Relaxed structures: Fe2CoNi

In Fe2CoNi, every Ni atom was replaced by Mn, Pd or Pt. Each began in the structure of Fe2CoNi, and the atoms and the lattice relaxed within its symmetry.

Fe2CoPd (Pmmm), spin-polarized, unstable to distortion according to a learned potential, relaxed in PBEsol (VASP):
{"group": "Pmmm", "cell": {"a": 2.655, "b": 3.418, "c": 5.316}, "sites": [["Co", "1h", 0.5, 0.5, 0.5], ["Fe", "2q", 0, 0, 0.2717], ["Pd", "1f", 0.5, 0.5, 0]]}

Fe2CoPt (Pmmm), held on the lattice of Fe2CoNi, spin-polarized, relaxed in PBEsol (VASP):
{"group": "Pmmm", "cell": {"a": 2.481, "b": 3.478, "c": 4.996}, "sites": [["Co", "1h", 0.5, 0.5, 0.5], ["Fe", "2q", 0, 0, 0.2725], ["Pt", "1f", 0.5, 0.5, 0]]}
